Relaxed structures: ScInO3

Biaxial strain was applied to ScInO3 in the (10-10) plane. Positive strain is tensile. The atoms and the rest of the lattice relaxed, so that the only stress is the imposed one.

ScInO3 (R3c), -1.5% biaxial strain in the (10-10) plane, relaxed in PBEsol (VASP):
{"group": "Cc", "cell": {"a": 9.505, "b": 5.329, "c": 5.696, "beta": 123.68}, "sites": [["In", "4a", 0.3888, 0.2482, 0.9199], ["O", "4a", 0.0093, 0.4496, 0.2545], ["O", "4a", 0.1464, 0.0898, 0.7561], ["O", "4a", 0.3491, 0.3853, 0.2544], ["Sc", "4a", 0.1064, 0.2509, 0.0651]]}

ScInO3 (R3c), -0.75% biaxial strain in the (10-10) plane, relaxed in PBEsol (VASP):
{"group": "Cc", "cell": {"a": 9.437, "b": 5.369, "c": 5.716, "beta": 123.32}, "sites": [["In", "4a", 0.3899, 0.2491, 0.9215], ["O", "4a", 0.0095, 0.4508, 0.2545], ["O", "4a", 0.1465, 0.0892, 0.7553], ["O", "4a", 0.3487, 0.3861, 0.2545], ["Sc", "4a", 0.1054, 0.2504, 0.0641]]}

ScInO3 (R3c), +0.75% biaxial strain in the (10-10) plane, relaxed in PBEsol (VASP):
{"group": "Cc", "cell": {"a": 9.306, "b": 5.451, "c": 5.759, "beta": 122.67}, "sites": [["In", "4a", 0.1079, 0.2508, 0.0755], ["O", "4a", 0.152, 0.3877, 0.7454], ["O", "4a", 0.3533, 0.0883, 0.2461], ["O", "4a", 0.4902, 0.4527, 0.7454], ["Sc", "4a", 0.3966, 0.2497, 0.9376]]}

ScInO3 (R3c), +1.5% biaxial strain in the (10-10) plane, relaxed in PBEsol (VASP):
{"group": "Cc", "cell": {"a": 9.243, "b": 5.491, "c": 5.783, "beta": 122.37}, "sites": [["In", "4a", 0.1068, 0.2516, 0.0741], ["O", "4a", 0.1524, 0.3883, 0.7454], ["O", "4a", 0.3532, 0.0879, 0.2468], ["O", "4a", 0.4901, 0.4534, 0.7453], ["Sc", "4a", 0.3975, 0.2494, 0.9383]]}

ScInO3 (R3c), +1.5% biaxial strain in the (10-10) plane, other dimensions held, relaxed in PBEsol (VASP):
{"group": "Cc", "cell": {"a": 9.37, "b": 5.491, "c": 5.798, "beta": 122.6}, "sites": [["In", "4a", 0.1076, 0.2508, 0.0745], ["O", "4a", 0.1521, 0.3877, 0.7455], ["O", "4a", 0.3533, 0.0885, 0.2465], ["O", "4a", 0.4904, 0.4523, 0.7456], ["Sc", "4a", 0.3966, 0.2497, 0.9379]]}
